Relaxed structures: Al5Ga2P6As

Hydrostatic pressure was applied to Al5Ga2P6As. The atoms and the lattice relaxed at each pressure.

Al5Ga2P6As (R3m), relaxed in HSE06 (VASP):
{"group": "R3m", "cell": {"a": 3.887, "c": 66.631}, "sites": [["Al", "3a", 0, 0, 0.0004], ["Al", "3a", 0, 0, 0.1421], ["Al", "3a", 0, 0, 0.2865], ["Al", "3a", 0, 0, 0.4282], ["Al", "3a", 0, 0, 0.856], ["As", "3a", 0, 0, 0.5358], ["Ga", "3a", 0, 0, 0.5726], ["Ga", "3a", 0, 0, 0.7143], ["P", "3a", 0, 0, 0.1065], ["P", "3a", 0, 0, 0.251], ["P", "3a", 0, 0, 0.3927], ["P", "3a", 0, 0, 0.6787], ["P", "3a", 0, 0, 0.8205], ["P", "3a", 0, 0, 0.9648]]}

Al5Ga2P6As (R3m), relaxed in r2SCAN (VASP):
{"group": "R3m", "cell": {"a": 3.887, "c": 66.608}, "sites": [["Al", "3a", 0, 0, 0.1439], ["Al", "3a", 0, 0, 0.5718], ["Al", "3a", 0, 0, 0.7135], ["Al", "3a", 0, 0, 0.8579], ["Al", "3a", 0, 0, 0.9996], ["As", "3a", 0, 0, 0.4642], ["Ga", "3a", 0, 0, 0.2858], ["Ga", "3a", 0, 0, 0.4274], ["P", "3a", 0, 0, 0.0352], ["P", "3a", 0, 0, 0.1795], ["P", "3a", 0, 0, 0.3213], ["P", "3a", 0, 0, 0.6073], ["P", "3a", 0, 0, 0.7491], ["P", "3a", 0, 0, 0.8935]]}

Al5Ga2P6As (R3m), at 1 GPa, relaxed in HSE06 (VASP):
{"group": "R3m", "cell": {"a": 3.872, "c": 66.385}, "sites": [["Al", "3a", 0, 0, 0.144], ["Al", "3a", 0, 0, 0.5718], ["Al", "3a", 0, 0, 0.7135], ["Al", "3a", 0, 0, 0.8579], ["Al", "3a", 0, 0, 0.9996], ["As", "3a", 0, 0, 0.4642], ["Ga", "3a", 0, 0, 0.2857], ["Ga", "3a", 0, 0, 0.4274], ["P", "3a", 0, 0, 0.0352], ["P", "3a", 0, 0, 0.1795], ["P", "3a", 0, 0, 0.3213], ["P", "3a", 0, 0, 0.6073], ["P", "3a", 0, 0, 0.7491], ["P", "3a", 0, 0, 0.8935]]}

Al5Ga2P6As (R3m), at 1 GPa, relaxed in PBEsol (VASP):
{"group": "R3m", "cell": {"a": 3.869, "c": 66.315}, "sites": [["Al", "3a", 0, 0, 0.144], ["Al", "3a", 0, 0, 0.5719], ["Al", "3a", 0, 0, 0.7135], ["Al", "3a", 0, 0, 0.8579], ["Al", "3a", 0, 0, 0.9995], ["As", "3a", 0, 0, 0.464], ["Ga", "3a", 0, 0, 0.2858], ["Ga", "3a", 0, 0, 0.4273], ["P", "3a", 0, 0, 0.0352], ["P", "3a", 0, 0, 0.1796], ["P", "3a", 0, 0, 0.3212], ["P", "3a", 0, 0, 0.6075], ["P", "3a", 0, 0, 0.7491], ["P", "3a", 0, 0, 0.8936]]}

Al5Ga2P6As (R3m), at 1 GPa, relaxed in r2SCAN (VASP):
{"group": "R3m", "cell": {"a": 3.872, "c": 66.361}, "sites": [["Al", "3a", 0, 0, 0.0004], ["Al", "3a", 0, 0, 0.1421], ["Al", "3a", 0, 0, 0.2865], ["Al", "3a", 0, 0, 0.4282], ["Al", "3a", 0, 0, 0.8561], ["As", "3a", 0, 0, 0.5359], ["Ga", "3a", 0, 0, 0.5726], ["Ga", "3a", 0, 0, 0.7143], ["P", "3a", 0, 0, 0.1065], ["P", "3a", 0, 0, 0.2509], ["P", "3a", 0, 0, 0.3927], ["P", "3a", 0, 0, 0.6787], ["P", "3a", 0, 0, 0.8205], ["P", "3a", 0, 0, 0.9648]]}

Al5Ga2P6As (R3m), at 2 GPa, relaxed in HSE06 (VASP):
{"group": "R3m", "cell": {"a": 3.858, "c": 66.148}, "sites": [["Al", "3a", 0, 0, 0.144], ["Al", "3a", 0, 0, 0.5718], ["Al", "3a", 0, 0, 0.7135], ["Al", "3a", 0, 0, 0.8579], ["Al", "3a", 0, 0, 0.9996], ["As", "3a", 0, 0, 0.4641], ["Ga", "3a", 0, 0, 0.2857], ["Ga", "3a", 0, 0, 0.4274], ["P", "3a", 0, 0, 0.0352], ["P", "3a", 0, 0, 0.1795], ["P", "3a", 0, 0, 0.3213], ["P", "3a", 0, 0, 0.6073], ["P", "3a", 0, 0, 0.7491], ["P", "3a", 0, 0, 0.8935]]}

Al5Ga2P6As (R3m), at 2 GPa, relaxed in PBEsol (VASP):
{"group": "R3m", "cell": {"a": 3.855, "c": 66.071}, "sites": [["Al", "3a", 0, 0, 0.0005], ["Al", "3a", 0, 0, 0.142], ["Al", "3a", 0, 0, 0.2865], ["Al", "3a", 0, 0, 0.4281], ["Al", "3a", 0, 0, 0.856], ["As", "3a", 0, 0, 0.536], ["Ga", "3a", 0, 0, 0.5727], ["Ga", "3a", 0, 0, 0.7142], ["P", "3a", 0, 0, 0.1064], ["P", "3a", 0, 0, 0.2509], ["P", "3a", 0, 0, 0.3925], ["P", "3a", 0, 0, 0.6788], ["P", "3a", 0, 0, 0.8204], ["P", "3a", 0, 0, 0.9648]]}

Al5Ga2P6As (R3m), at 2 GPa, relaxed in r2SCAN (VASP):
{"group": "R3m", "cell": {"a": 3.859, "c": 66.127}, "sites": [["Al", "3a", 0, 0, 0.0004], ["Al", "3a", 0, 0, 0.1421], ["Al", "3a", 0, 0, 0.2865], ["Al", "3a", 0, 0, 0.4282], ["Al", "3a", 0, 0, 0.8561], ["As", "3a", 0, 0, 0.5359], ["Ga", "3a", 0, 0, 0.5726], ["Ga", "3a", 0, 0, 0.7143], ["P", "3a", 0, 0, 0.1065], ["P", "3a", 0, 0, 0.2509], ["P", "3a", 0, 0, 0.3926], ["P", "3a", 0, 0, 0.6787], ["P", "3a", 0, 0, 0.8205], ["P", "3a", 0, 0, 0.9648]]}

Al5Ga2P6As (R3m), at 3 GPa, relaxed in HSE06 (VASP):
{"group": "R3m", "cell": {"a": 3.845, "c": 65.922}, "sites": [["Al", "3a", 0, 0, 0.0004], ["Al", "3a", 0, 0, 0.1421], ["Al", "3a", 0, 0, 0.2865], ["Al", "3a", 0, 0, 0.4282], ["Al", "3a", 0, 0, 0.856], ["As", "3a", 0, 0, 0.5359], ["Ga", "3a", 0, 0, 0.5726], ["Ga", "3a", 0, 0, 0.7143], ["P", "3a", 0, 0, 0.1065], ["P", "3a", 0, 0, 0.2509], ["P", "3a", 0, 0, 0.3927], ["P", "3a", 0, 0, 0.6787], ["P", "3a", 0, 0, 0.8205], ["P", "3a", 0, 0, 0.9648]]}

Al5Ga2P6As (R3m), at 3 GPa, relaxed in PBEsol (VASP):
{"group": "R3m", "cell": {"a": 3.841, "c": 65.837}, "sites": [["Al", "3a", 0, 0, 0.0005], ["Al", "3a", 0, 0, 0.142], ["Al", "3a", 0, 0, 0.2865], ["Al", "3a", 0, 0, 0.4281], ["Al", "3a", 0, 0, 0.856], ["As", "3a", 0, 0, 0.536], ["Ga", "3a", 0, 0, 0.5727], ["Ga", "3a", 0, 0, 0.7143], ["P", "3a", 0, 0, 0.1064], ["P", "3a", 0, 0, 0.2509], ["P", "3a", 0, 0, 0.3925], ["P", "3a", 0, 0, 0.6788], ["P", "3a", 0, 0, 0.8204], ["P", "3a", 0, 0, 0.9648]]}

Al5Ga2P6As (R3m), at 3 GPa, relaxed in r2SCAN (VASP):
{"group": "R3m", "cell": {"a": 3.845, "c": 65.9}, "sites": [["Al", "3a", 0, 0, 0.1439], ["Al", "3a", 0, 0, 0.5718], ["Al", "3a", 0, 0, 0.7135], ["Al", "3a", 0, 0, 0.8579], ["Al", "3a", 0, 0, 0.9996], ["As", "3a", 0, 0, 0.4641], ["Ga", "3a", 0, 0, 0.2857], ["Ga", "3a", 0, 0, 0.4274], ["P", "3a", 0, 0, 0.0352], ["P", "3a", 0, 0, 0.1795], ["P", "3a", 0, 0, 0.3213], ["P", "3a", 0, 0, 0.6074], ["P", "3a", 0, 0, 0.7491], ["P", "3a", 0, 0, 0.8935]]}

Al5Ga2P6As (R3m), at 4 GPa, relaxed in HSE06 (VASP):
{"group": "R3m", "cell": {"a": 3.833, "c": 65.708}, "sites": [["Al", "3a", 0, 0, 0.144], ["Al", "3a", 0, 0, 0.5718], ["Al", "3a", 0, 0, 0.7135], ["Al", "3a", 0, 0, 0.8579], ["Al", "3a", 0, 0, 0.9996], ["As", "3a", 0, 0, 0.4641], ["Ga", "3a", 0, 0, 0.2857], ["Ga", "3a", 0, 0, 0.4274], ["P", "3a", 0, 0, 0.0352], ["P", "3a", 0, 0, 0.1796], ["P", "3a", 0, 0, 0.3213], ["P", "3a", 0, 0, 0.6073], ["P", "3a", 0, 0, 0.7491], ["P", "3a", 0, 0, 0.8935]]}

Al5Ga2P6As (R3m), at 4 GPa, relaxed in PBEsol (VASP):
{"group": "R3m", "cell": {"a": 3.828, "c": 65.614}, "sites": [["Al", "3a", 0, 0, 0.144], ["Al", "3a", 0, 0, 0.5719], ["Al", "3a", 0, 0, 0.7135], ["Al", "3a", 0, 0, 0.858], ["Al", "3a", 0, 0, 0.9995], ["As", "3a", 0, 0, 0.4639], ["Ga", "3a", 0, 0, 0.2857], ["Ga", "3a", 0, 0, 0.4273], ["P", "3a", 0, 0, 0.0352], ["P", "3a", 0, 0, 0.1796], ["P", "3a", 0, 0, 0.3212], ["P", "3a", 0, 0, 0.6075], ["P", "3a", 0, 0, 0.7491], ["P", "3a", 0, 0, 0.8936]]}

Al5Ga2P6As (R3m), at 4 GPa, relaxed in r2SCAN (VASP):
{"group": "R3m", "cell": {"a": 3.833, "c": 65.685}, "sites": [["Al", "3a", 0, 0, 0.0004], ["Al", "3a", 0, 0, 0.1421], ["Al", "3a", 0, 0, 0.2865], ["Al", "3a", 0, 0, 0.4282], ["Al", "3a", 0, 0, 0.856], ["As", "3a", 0, 0, 0.5359], ["Ga", "3a", 0, 0, 0.5726], ["Ga", "3a", 0, 0, 0.7143], ["P", "3a", 0, 0, 0.1065], ["P", "3a", 0, 0, 0.2509], ["P", "3a", 0, 0, 0.3926], ["P", "3a", 0, 0, 0.6787], ["P", "3a", 0, 0, 0.8205], ["P", "3a", 0, 0, 0.9648]]}
